Relaxed structures: CuPS3

In CuPS3, one S atom in 24 (2-fold site) was replaced by Se or Te. All runs used one cell of 40 atoms, in which the atoms and the lattice relaxed.

CuPS3 (P42/mnm), relaxed in r2SCAN:
{"group": "P4_2/mnm", "cell": {"a": 5.319, "c": 14.905}, "sites": [["Cu", "4d", 0, 0.5, 0.25], ["P", "4e", 0, 0, 0.0957], ["S", "4f", 0.209, 0.209, 0], ["S", "8j", 0.2329, 0.7671, 0.1635]]}

CuPS3 (P42/mnm), relaxed in HSE06:
{"group": "P4_2/mnm", "cell": {"a": 5.444, "c": 14.866}, "sites": [["Cu", "4d", 0, 0.5, 0.25], ["P", "4e", 0, 0, 0.4042], ["S", "4f", 0.2024, 0.7976, 0.5], ["S", "8j", 0.2261, 0.2261, 0.3365]]}

CuPS3 (P42/mnm), relaxed in HSEsol:
{"group": "P4_2/mnm", "cell": {"a": 5.303, "c": 14.786}, "sites": [["Cu", "4d", 0, 0.5, 0.25], ["P", "4e", 0, 0, 0.0954], ["S", "4f", 0.2078, 0.2078, 0], ["S", "8j", 0.2323, 0.7677, 0.1626]]}

Se substituting for S (2-fold site) in CuPS3 (P42/mnm), 1 in 24, relaxed in r2SCAN:
{"group": "Imm2", "cell": {"a": 7.537, "b": 29.88, "c": 7.528}, "sites": [["Cu", "8e", 0.2489, 0.3746, 0.749], ["Cu", "8e", 0.2499, 0.3745, 0.2481], ["P", "4d", 0, 0.049, 0.0048], ["P", "4d", 0, 0.2022, 0.4985], ["P", "4d", 0, 0.2977, 0.499], ["P", "4d", 0, 0.4521, 0.999], ["S", "2a", 0, 0, 0.8003], ["S", "2b", 0, 0.5, 0.2075], ["S", "2b", 0, 0.5, 0.7907], ["S", "4d", 0, 0.1681, 0.2666], ["S", "4d", 0, 0.1684, 0.7312], ["S", "4d", 0, 0.3312, 0.7323], ["S", "4d", 0, 0.3315, 0.2662], ["S", "8e", 0.2086, 0.25, 0.4983], ["S", "8e", 0.2318, 0.418, 0.9989], ["S", "8e", 0.2329, 0.0827, 0.9984], ["Se", "2a", 0, 0, 0.2359]]}

Se substituting for S (2-fold site) in CuPS3 (P42/mnm), 1 in 24, relaxed in PBEsol:
{"group": "Imm2", "cell": {"a": 7.439, "b": 29.654, "c": 7.433}, "sites": [["Cu", "8e", 0.2489, 0.3746, 0.7489], ["Cu", "8e", 0.25, 0.1255, 0.7479], ["P", "4d", 0, 0.0489, 0.0059], ["P", "4d", 0, 0.2022, 0.4982], ["P", "4d", 0, 0.2977, 0.499], ["P", "4d", 0, 0.4521, 0.9986], ["S", "2a", 0, 0, 0.7973], ["S", "2b", 0, 0.5, 0.2112], ["S", "2b", 0, 0.5, 0.7864], ["S", "4d", 0, 0.1682, 0.2614], ["S", "4d", 0, 0.1684, 0.7359], ["S", "4d", 0, 0.3311, 0.7376], ["S", "4d", 0, 0.3316, 0.2614], ["S", "8e", 0.2126, 0.25, 0.4981], ["S", "8e", 0.2369, 0.418, 0.9985], ["S", "8e", 0.2379, 0.0826, 0.9984], ["Se", "2a", 0, 0, 0.2417]]}

Se substituting for S (2-fold site) in CuPS3 (P42/mnm), 1 in 24, relaxed in HSE06:
{"group": "Imm2", "cell": {"a": 7.71, "b": 29.806, "c": 7.704}, "sites": [["Cu", "8e", 0.2488, 0.3746, 0.2511], ["Cu", "8e", 0.2498, 0.1254, 0.2519], ["P", "4d", 0, 0.049, 0.995], ["P", "4d", 0, 0.2022, 0.5015], ["P", "4d", 0, 0.2977, 0.5011], ["P", "4d", 0, 0.4521, 0.0011], ["S", "2a", 0, 0, 0.1932], ["S", "2b", 0, 0.5, 0.203], ["S", "2b", 0, 0.5, 0.7991], ["S", "4d", 0, 0.1681, 0.7267], ["S", "4d", 0, 0.1684, 0.2754], ["S", "4d", 0, 0.3311, 0.2742], ["S", "4d", 0, 0.3316, 0.7268], ["S", "8e", 0.2021, 0.25, 0.5019], ["S", "8e", 0.2253, 0.418, 0.0013], ["S", "8e", 0.2262, 0.0827, 0.0013], ["Se", "2a", 0, 0, 0.7715]]}

Se substituting for S (2-fold site) in CuPS3 (P42/mnm), 1 in 24, relaxed in HSEsol:
{"group": "Imm2", "cell": {"a": 7.509, "b": 29.653, "c": 7.501}, "sites": [["Cu", "8e", 0.2488, 0.3746, 0.749], ["Cu", "8e", 0.2498, 0.1254, 0.748], ["P", "4d", 0, 0.0488, 0.0052], ["P", "4d", 0, 0.2024, 0.4984], ["P", "4d", 0, 0.2975, 0.4989], ["P", "4d", 0, 0.4523, 0.9988], ["S", "2a", 0, 0, 0.8014], ["S", "2b", 0, 0.5, 0.2064], ["S", "2b", 0, 0.5, 0.7914], ["S", "4d", 0, 0.1686, 0.267], ["S", "4d", 0, 0.1689, 0.7307], ["S", "4d", 0, 0.3307, 0.732], ["S", "4d", 0, 0.3312, 0.2669], ["S", "8e", 0.2076, 0.25, 0.4981], ["S", "8e", 0.2315, 0.4185, 0.9987], ["S", "8e", 0.2325, 0.0822, 0.9986], ["Se", "2a", 0, 0, 0.2348]]}

Te substituting for S (2-fold site) in CuPS3 (P42/mnm), 1 in 24, relaxed in r2SCAN:
{"group": "Imm2", "cell": {"a": 7.567, "b": 29.992, "c": 7.542}, "sites": [["Cu", "8e", 0.2475, 0.374, 0.7467], ["Cu", "8e", 0.2499, 0.3735, 0.2467], ["P", "4d", 0, 0.0504, 0.012], ["P", "4d", 0, 0.2022, 0.4962], ["P", "4d", 0, 0.2973, 0.4971], ["P", "4d", 0, 0.452, 0.9976], ["S", "2a", 0, 0, 0.813], ["S", "2b", 0, 0.5, 0.2053], ["S", "2b", 0, 0.5, 0.7907], ["S", "4d", 0, 0.1679, 0.2659], ["S", "4d", 0, 0.1686, 0.7286], ["S", "4d", 0, 0.3304, 0.7308], ["S", "4d", 0, 0.331, 0.2648], ["S", "8e", 0.2078, 0.2498, 0.4956], ["S", "8e", 0.2291, 0.417, 0.9977], ["S", "8e", 0.2327, 0.084, 0.9958], ["Te", "2a", 0, 0, 0.2748]]}

Te substituting for S (2-fold site) in CuPS3 (P42/mnm), 1 in 24, relaxed in PBEsol:
{"group": "Imm2", "cell": {"a": 7.458, "b": 29.781, "c": 7.437}, "sites": [["Cu", "8e", 0.2473, 0.374, 0.7466], ["Cu", "8e", 0.25, 0.3737, 0.2463], ["P", "4d", 0, 0.0502, 0.0144], ["P", "4d", 0, 0.2022, 0.4957], ["P", "4d", 0, 0.2973, 0.4972], ["P", "4d", 0, 0.452, 0.9969], ["S", "2a", 0, 0, 0.8111], ["S", "2b", 0, 0.5, 0.2089], ["S", "2b", 0, 0.5, 0.7857], ["S", "4d", 0, 0.1679, 0.2603], ["S", "4d", 0, 0.1687, 0.7333], ["S", "4d", 0, 0.3302, 0.7365], ["S", "4d", 0, 0.3311, 0.2597], ["S", "8e", 0.2122, 0.2498, 0.4951], ["S", "8e", 0.2347, 0.4171, 0.997], ["S", "8e", 0.2379, 0.0838, 0.9959], ["Te", "2a", 0, 0, 0.2828]]}

Te substituting for S (2-fold site) in CuPS3 (P42/mnm), 1 in 24, relaxed in HSE06:
{"group": "Imm2", "cell": {"a": 7.731, "b": 29.918, "c": 7.715}, "sites": [["Cu", "8e", 0.2469, 0.374, 0.7466], ["Cu", "8e", 0.2494, 0.1261, 0.7466], ["P", "4d", 0, 0.0505, 0.0124], ["P", "4d", 0, 0.2022, 0.4962], ["P", "4d", 0, 0.2974, 0.4971], ["P", "4d", 0, 0.452, 0.9973], ["S", "2a", 0, 0, 0.8198], ["S", "2b", 0, 0.5, 0.1986], ["S", "2b", 0, 0.5, 0.7965], ["S", "4d", 0, 0.1679, 0.2726], ["S", "4d", 0, 0.1687, 0.7222], ["S", "4d", 0, 0.3302, 0.7248], ["S", "4d", 0, 0.3314, 0.2721], ["S", "8e", 0.2016, 0.2498, 0.4953], ["S", "8e", 0.2234, 0.4174, 0.9972], ["S", "8e", 0.2262, 0.084, 0.9966], ["Te", "2a", 0, 0, 0.2665]]}

Te substituting for S (2-fold site) in CuPS3 (P42/mnm), 1 in 24, relaxed in HSEsol:
{"group": "Imm2", "cell": {"a": 7.531, "b": 29.767, "c": 7.511}, "sites": [["Cu", "8e", 0.2469, 0.374, 0.7469], ["Cu", "8e", 0.2496, 0.1262, 0.7464], ["P", "4d", 0, 0.0502, 0.0127], ["P", "4d", 0, 0.2024, 0.4961], ["P", "4d", 0, 0.2972, 0.497], ["P", "4d", 0, 0.4522, 0.9974], ["S", "2a", 0, 0, 0.8145], ["S", "2b", 0, 0.5, 0.2042], ["S", "2b", 0, 0.5, 0.7911], ["S", "4d", 0, 0.1683, 0.2662], ["S", "4d", 0, 0.1692, 0.7283], ["S", "4d", 0, 0.3297, 0.7309], ["S", "4d", 0, 0.3308, 0.2655], ["S", "8e", 0.2071, 0.2498, 0.4951], ["S", "8e", 0.2293, 0.4178, 0.9972], ["S", "8e", 0.2325, 0.0835, 0.9964], ["Te", "2a", 0, 0, 0.2734]]}
